Relaxed structures: RbAuI3

In RbAuI3, a fraction x of the I atoms was replaced by Cl. Every composition used one cell of 10 atoms with 6 of these sites, and the atoms and the lattice relaxed.

Rb2Au2I5Cl (Cm), relaxed in PBEsol (VASP):
{"group": "Cm", "cell": {"a": 13.225, "b": 7.922, "c": 8.338, "beta": 121.19}, "sites": [["Au", "2a", 0.0007, 0, 0.0044], ["Au", "2a", 0.4887, 0, 0.4968], ["Cl", "2a", 0.284, 0, 0.3519], ["I", "2a", 0.2164, 0.5, 0.6616], ["I", "4b", 0.0304, 0.2358, 0.8037], ["I", "4b", 0.476, 0.2611, 0.2075], ["Rb", "2a", 0.2363, 0.5, 0.2348], ["Rb", "2a", 0.2611, 0, 0.7283]]}

Rb2Au2I3Cl3 (P1), relaxed in PBEsol (VASP):
10
Lattice="6.5188 -3.828 0.13 6.4071 3.6414 -0.0842 -3.9765 -0.1729 7.1263" pbc="T T T"
Cl 5.447 -2.07 1.15
I 5.179 1.919 1.521
Rb 8.35 -0.141 1.678
I 2.254 -0.115 2.557
Au 4.599 -0.106 3.617
Cl 6.722 -0.093 4.554
I 3.79 -2.213 5.547
Rb 0.303 -0.557 5.671
Cl 3.579 1.734 6.004
Au 2.591 -3.976 7.231

Rb2Au2ICl5 (P1), relaxed in PBEsol (VASP):
10
Lattice="6.3473 -3.722 -0.0687 6.1674 3.4196 -0.1066 -3.9772 0.0505 6.8412" pbc="T T T"
Cl 5.221 -1.964 0.958
Rb 8.179 -0.154 1.413
I 5.028 1.75 1.488
Cl 2.174 -0.204 2.452
Au 4.263 -0.188 3.397
Cl 6.388 -0.189 4.281
Rb 0.212 -0.107 5.092
Cl 3.639 -1.962 5.374
Cl 3.291 1.806 5.601
Au 2.393 -3.593 6.713

RbAuCl3 (C2/m), relaxed in r2SCAN (VASP):
{"group": "C2/m", "cell": {"a": 12.165, "b": 6.941, "c": 8.079, "beta": 119.58}, "sites": [["Au", "2a", 0, 0, 0], ["Au", "2d", 0, 0.5, 0.5], ["Cl", "4i", 0.2161, 0.5, 0.6372], ["Cl", "8j", 0.0376, 0.2362, 0.8293], ["Rb", "4i", 0.2334, 0.5, 0.2391]]}

RbAuCl3 (C2/m), relaxed in PBEsol (VASP):
{"group": "C2/m", "cell": {"a": 12.175, "b": 6.935, "c": 7.756, "beta": 119.71}, "sites": [["Au", "2a", 0, 0, 0], ["Au", "2d", 0, 0.5, 0.5], ["Cl", "4i", 0.2155, 0.5, 0.6458], ["Cl", "8j", 0.0306, 0.2361, 0.8151], ["Rb", "4i", 0.2333, 0.5, 0.2341]]}
